Cubic Cs4Sn3PbBr12 from first principles

This crystal was built from CsPbBr3 (Pm-3m) by replacing 75% of the Pb by Sn in an ordered pattern.

VASP relaxed the cell in r2SCAN, with PBE PAW potentials (Br, Sn_d, Cs_sv, Pb_d), a 450 eV cutoff, Gaussian smearing of 0.02 eV. That geometry also served for the hybrid HSE06@PBE (GPAW). A copy was also relaxed with PBEsol (GPAW).

Computing times, on virtual CPUs of a shared Intel Xeon server
Method | k-points | One run
r2SCAN (VASP) | 3×3×3 | not given
PBEsol (GPAW) | 3×3×3 | 5.2 min on 4 CPUs
HSE06@PBE (GPAW) | 2×2×2 | 3.2 min on 8 CPUs
One run is the wall time to compute the 20-atom cell from scratch, at fixed geometry with those k-points, plus any analysis of its bands, orbitals and charges, which differs between methods.

A machine-learned potential finds that this structure, once disturbed, distorts and gains at least 8 meV per atom. Spin-orbit coupling is left out of the properties listed below, though the crystal holds Pb. The formation energy's elemental references include the Br2 molecule.

{"space_group": "Im-3m (No. 229)", "abc_angstrom": [11.711, 11.711, 11.711], "angles": [90, 90, 90], "sites": [["Br", "12d", 0, 0.25, 0.5], ["Br", "12e", 0, 0, 0.2527], ["Cs", "8c", 0.25, 0.25, 0.25], ["Sn", "6b", 0, 0, 0.5], ["Pb", "2a", 0, 0, 0]]}

Property | r2SCAN | HSE06@PBE | PBEsol
Band gap (eV) | 0.95 | 1.16 | 0.45
Formation energy (eV/atom) | −1.500 | n/a | −1.376
Volume per atom (Å³) | 40.15 | n/a | 38.81
Harmonic-mean electron mass (m_e) | 0.159 | n/a | n/a
Harmonic-mean hole mass (m_e) | 0.09 | n/a | n/a

In r2SCAN the gap is direct in this ordered cell; the valence edge is mainly Br p and Sn s; the conduction edge is mainly Sn p.

At 0 K, the machine-learned potential PET-OMat-S+D3(BJ) finds it unstable, with imaginary vibration at the zone centre (down to 28i cm⁻¹).